Computed properties of La2Ir2Zn (Immm)

La2Ir2Zn was derived from La2Ni2Zn (Immm) by replacing Ni by Ir.

How was it computed?
The DFT code relaxed the cell in r2SCAN, with the DFT code's soft PAW datasets, plane waves to 500 eV, Gaussian smearing of 0.1 eV. A copy was also relaxed with PBEsol.

Computing times, on virtual CPUs of a shared Intel Xeon server
Method | k-points | One run
r2SCAN | 11×11×11 | 3.2 min on 1 CPU
PBEsol | 11×11×11 | 2.1 min on 1 CPU
r2SCAN+rVV10 | 11×11×11 | 2.2 min on 1 CPU
HSE06 | 9×9×9 | 2.9 min on 8 CPUs
One run is the wall time to compute the 5-atom cell from scratch, at fixed geometry with those k-points, plus any analysis of its bands, orbitals and charges, which differs between methods.

The plasma energy is the unscreened one, from the bands' slopes on the Fermi surface, which was sampled on a fine grid of its own, and not on the k-mesh. It is not the plasmon's energy, which is shifted by transitions between bands. Among metals that have been measured, Drude fits to optical data mostly come within 10% of such values for simple and noble metals. They are up to about 40% lower for transition metals and their compounds, and lower still for strongly correlated ones. The mean over directions is a root mean square. Spin-orbit coupling can matter with Ir: in tests on metals with 5d elements, it lowered the plasma energy by 5% typically and 17% at most. The resistivity is only the part that phonons cause in a perfect, ordered crystal, by the Boltzmann equation with harmonic phonons and no thermal expansion. In tests, half of 74 compounds measured 1.1 to 2 times r2SCAN's value, or 1.2 to 2.1 times PBEsol's, in part from their defects. A quarter measured more, carbides often several times as much, and a few about a third less than was computed. Spin-orbit coupling is left out, and can matter with Ir: in tests with Ta, W, Re, Ir and Pt, leaving it out put the resistivity 4 to 36% low. The mean over directions is the inverse of the mean conductivity, and is near a polycrystal's value.

What does the calculation predict?
Property | r2SCAN | PBEsol
Formation energy (eV/atom) | −0.718 | −0.602
Volume per atom (Å³) | 22.03 | 21.31
Resistivity from phonons at 300 K (mean over directions), in μΩ cm | 50.0 | 48.6
Drude plasma energy (mean over directions), in eV | 4.31 | 4.33

It has no band gap in r2SCAN, and the states at the Fermi level are mainly La d and Ir d. It has none in HSE06 either.

What is known of its stability?
At 0 K, r2SCAN finds no imaginary vibration in a supercell of 320 atoms.

Where are the atoms?
{"space_group": "Immm (No. 71)", "abc_angstrom": [4.299, 5.942, 8.622], "angles": [90, 90, 90], "sites": [["Ir", "4g", 0, 0.251, 0], ["Zn", "2b", 0.5, 0, 0], ["La", "4i", 0, 0, 0.3045]]}